Monoclinic MoTiSe2Te2 from first principles

This crystal was modelled from HfTiSe2Te2 (P2/m; itself made from HfSe2 by substitution) by replacing Hf by Mo.

Method
Our DFT code relaxed the cell in rVV10, with our DFT code's soft PAW datasets, plane waves to 420 eV, Gaussian smearing of 0.1 eV. That geometry also served for MS0 (VASP). A copy was also relaxed with r2SCAN+rVV10 (VASP).

Computing times, on virtual CPUs of a shared AMD EPYC server
Method | k-points | One run
rVV10 (our DFT code) | 5×9×5 | 45 s on 1 CPU
MS0 (VASP) | 5×9×5 | not given
r2SCAN+rVV10 (VASP) | 5×9×5 | not given
HSE06 (our DFT code) | 3×5×3 | 82 s on 1 CPU
PBEsol+DMFT (w2dynamics) | 10×6×6 | not given
One run is the wall time to compute the 6-atom cell from scratch, at fixed geometry with those k-points, plus any analysis of its bands, orbitals and charges, which differs between methods. DMFT's k-points and times are for primitive cells, which can have fewer atoms, and one run covers its bands and all the iterations of its loop.

A machine-learned potential finds that this structure, once disturbed, distorts and gains at least 36 meV per atom. MS0 is the first meta-GGA “made simple”. The density of states is a broadened average over interpolated bands, and can be 20% or more from the value at the Fermi level itself. The geometry comes from the rVV10 functional, which tends to make lattice constants too large, by up to about 3%.

Structure
data_MoTiSe2Te2
_symmetry_space_group_name_H-M 'P2/m'
_symmetry_Int_Tables_number 10
_cell_length_a 6.169
_cell_length_b 3.569
_cell_length_c 6.696
_cell_angle_alpha 90
_cell_angle_beta 93.23
_cell_angle_gamma 90
loop_
_atom_site_label
_atom_site_fract_x
_atom_site_fract_y
_atom_site_fract_z
Ti1 0 0 0
Se1 0.6827 0 0.2357
Te1 0.1839 0.5 0.2803
Mo1 0.5 0.5 0

Properties
Formation energy (eV/atom): rVV10 gives −0.488, r2SCAN+rVV10 gives −0.638
Volume per atom (Å³): rVV10 gives 24.54, r2SCAN+rVV10 gives 23.90
Bulk modulus (GPa): rVV10 gives 38, r2SCAN+rVV10 gives 37
Density of states at E_F (states/eV per atom): rVV10 gives 0.77, MS0 gives 0.65, r2SCAN+rVV10 gives 0.65
Shear modulus (GPa): rVV10 gives 20, r2SCAN+rVV10 gives 22
Highest phonon at Γ (cm⁻¹): rVV10 gives 278, r2SCAN+rVV10 gives 302

It has no band gap in rVV10, and the states at the Fermi level are mainly Mo d and Ti d. Dynamical mean-field theory (PBEsol+DMFT in w2dynamics; U = 3.2 eV and J = 0.53 eV on Mo d; U = 3.7 eV and J = 0.57 eV on Ti d; a static U of 3 eV on Se p and 2 eV on Te p) describes the paramagnet at 600 K. Such results depend on U and J, and some true Mott insulators stay metals. The paramagnet is a Fermi liquid. It has a mass enhancement of 1.4 and no large unscreened d moment.

Stability
At 0 K, rVV10 finds no imaginary vibration at the zone centre.